Relaxed structures: MgZr3

One point defect at a time was put into MgZr3: Zr vacancy (next to 12 Zr); Mg-on-Zr antisite (next to 12 Zr); Zr vacancy (next to 4 Mg and 8 Zr). The perfect cell has 36 atoms. Its lattice was held, and the atoms relaxed.

MgZr3 (P4/mmm), relaxed in r2SCAN (VASP):
{"group": "P4/mmm", "cell": {"a": 3.163, "c": 9.255}, "sites": [["Mg", "1a", 0, 0, 0], ["Zr", "1b", 0, 0, 0.5], ["Zr", "2h", 0.5, 0.5, 0.257]]}

MgZr3 (P4/mmm), relaxed in PBEsol (VASP):
{"group": "P4/mmm", "cell": {"a": 3.123, "c": 9.166}, "sites": [["Mg", "1a", 0, 0, 0], ["Zr", "1b", 0, 0, 0.5], ["Zr", "2h", 0.5, 0.5, 0.2583]]}

A neutral Zr vacancy (next to 12 Zr) in MgZr3 (P4/mmm), 36-atom cell, relaxed in r2SCAN (VASP):
{"group": "P4/mmm", "cell": {"a": 9.489, "c": 9.255}, "sites": [["Mg", "1a", 0, 0, 0], ["Mg", "4j", 0.3312, 0.3312, 0], ["Mg", "4l", 0, 0.3321, 0], ["Zr", "2h", 0.5, 0.5, 0.2522], ["Zr", "4k", 0.3337, 0.3337, 0.5], ["Zr", "4m", 0, 0.3271, 0.5], ["Zr", "8r", 0.1671, 0.1671, 0.2609], ["Zr", "8t", 0.1656, 0.5, 0.2584]]}

A neutral Zr vacancy (next to 12 Zr) in MgZr3 (P4/mmm), 36-atom cell, relaxed in PBEsol (VASP):
{"group": "P4/mmm", "cell": {"a": 9.368, "c": 9.166}, "sites": [["Mg", "1a", 0, 0, 0], ["Mg", "4j", 0.3315, 0.3315, 0], ["Mg", "4l", 0, 0.3317, 0], ["Zr", "2h", 0.5, 0.5, 0.2547], ["Zr", "4k", 0.3336, 0.3336, 0.5], ["Zr", "4m", 0, 0.3265, 0.5], ["Zr", "8r", 0.1668, 0.1668, 0.2628], ["Zr", "8t", 0.1657, 0.5, 0.2591]]}

A neutral Mg-on-Zr antisite (next to 12 Zr) in MgZr3 (P4/mmm), 36-atom cell, relaxed in r2SCAN (VASP):
{"group": "P4/mmm", "cell": {"a": 9.489, "c": 9.255}, "sites": [["Mg", "1a", 0, 0, 0], ["Mg", "1b", 0, 0, 0.5], ["Mg", "4j", 0.3324, 0.3324, 0], ["Mg", "4l", 0, 0.3324, 0], ["Zr", "2h", 0.5, 0.5, 0.2537], ["Zr", "4k", 0.3355, 0.3355, 0.5], ["Zr", "4m", 0, 0.331, 0.5], ["Zr", "8r", 0.1673, 0.1673, 0.2589], ["Zr", "8t", 0.1658, 0.5, 0.2573]]}

A neutral Mg-on-Zr antisite (next to 12 Zr) in MgZr3 (P4/mmm), 36-atom cell, relaxed in PBEsol (VASP):
{"group": "P4/mmm", "cell": {"a": 9.368, "c": 9.166}, "sites": [["Mg", "1a", 0, 0, 0], ["Mg", "1b", 0, 0, 0.5], ["Mg", "4j", 0.3325, 0.3325, 0], ["Mg", "4l", 0, 0.3324, 0], ["Zr", "2h", 0.5, 0.5, 0.2552], ["Zr", "4k", 0.3355, 0.3355, 0.5], ["Zr", "4m", 0, 0.3311, 0.5], ["Zr", "8r", 0.1674, 0.1674, 0.2606], ["Zr", "8t", 0.1658, 0.5, 0.2582]]}

A neutral Zr vacancy (next to 4 Mg and 8 Zr) in MgZr3 (P4/mmm), 36-atom cell, relaxed in r2SCAN (VASP):
{"group": "P4mm", "cell": {"a": 9.489, "c": 9.255}, "sites": [["Mg", "1b", 0.5, 0.5, 0.999], ["Mg", "4d", 0.1669, 0.1669, 0.0023], ["Mg", "4f", 0.1653, 0.5, 0.0007], ["Zr", "1a", 0, 0, 0.7399], ["Zr", "1b", 0.5, 0.5, 0.5037], ["Zr", "4d", 0.1659, 0.1659, 0.4987], ["Zr", "4d", 0.3323, 0.3323, 0.74], ["Zr", "4d", 0.3349, 0.3349, 0.2592], ["Zr", "4e", 0, 0.3309, 0.7446], ["Zr", "4e", 0, 0.3354, 0.2554], ["Zr", "4f", 0.1639, 0.5, 0.499]]}

A neutral Zr vacancy (next to 4 Mg and 8 Zr) in MgZr3 (P4/mmm), 36-atom cell, relaxed in PBEsol (VASP):
{"group": "P4mm", "cell": {"a": 9.368, "c": 9.166}, "sites": [["Mg", "1b", 0.5, 0.5, 0.9996], ["Mg", "4d", 0.1666, 0.1666, 0.0027], ["Mg", "4f", 0.1657, 0.5, 0.0008], ["Zr", "1a", 0, 0, 0.7379], ["Zr", "1b", 0.5, 0.5, 0.5044], ["Zr", "4d", 0.164, 0.164, 0.4956], ["Zr", "4d", 0.3324, 0.3324, 0.7398], ["Zr", "4d", 0.3347, 0.3347, 0.2608], ["Zr", "4e", 0, 0.3313, 0.743], ["Zr", "4e", 0, 0.3355, 0.2571], ["Zr", "4f", 0.164, 0.5, 0.5002]]}
